Relaxed structures: BaReO3

Biaxial strain was applied to BaReO3 in the (0001) plane. Positive strain is tensile. Indices refer to the conventional cell of the ordered crystal (P63mc). The atoms and the rest of the lattice relaxed, so that the only stress is the imposed one.

BaReO3 (P63mc), -2% biaxial strain in the (0001) plane, relaxed in PBEsol (VASP):
{"group": "P6_3mc", "cell": {"a": 5.626, "c": 5.366}, "sites": [["Ba", "2b", "1/3", "2/3", 0.2973], ["O", "6c", 0.1544, 0.3087, 0.699], ["Re", "2a", 0, 0, 0.4517]]}

BaReO3 (P63mc), -1% biaxial strain in the (0001) plane, relaxed in PBEsol (VASP):
{"group": "P6_3mc", "cell": {"a": 5.684, "c": 5.362}, "sites": [["Ba", "2b", "1/3", "2/3", 0.3034], ["O", "6c", 0.1531, 0.3062, 0.6975], ["Re", "2a", 0, 0, 0.4502]]}

BaReO3 (P63mc), +1% biaxial strain in the (0001) plane, relaxed in PBEsol (VASP):
{"group": "P6_3mc", "cell": {"a": 5.799, "c": 5.355}, "sites": [["Ba", "2b", "1/3", "2/3", 0.3164], ["O", "6c", 0.1506, 0.3011, 0.6943], ["Re", "2a", 0, 0, 0.4468]]}

BaReO3 (P63mc), +2% biaxial strain in the (0001) plane, relaxed in PBEsol (VASP):
{"group": "P6_3mc", "cell": {"a": 5.856, "c": 5.351}, "sites": [["Ba", "2b", "1/3", "2/3", 0.3227], ["O", "6c", 0.1494, 0.2987, 0.6928], ["Re", "2a", 0, 0, 0.4452]]}

BaReO3 (P63mc), +2% biaxial strain in the (0001) plane, other dimensions held, relaxed in PBEsol (VASP):
{"group": "P6_3mc", "cell": {"a": 5.856, "c": 5.358}, "sites": [["Ba", "2b", "1/3", "2/3", 0.3233], ["O", "6c", 0.1493, 0.2985, 0.6926], ["Re", "2a", 0, 0, 0.4449]]}
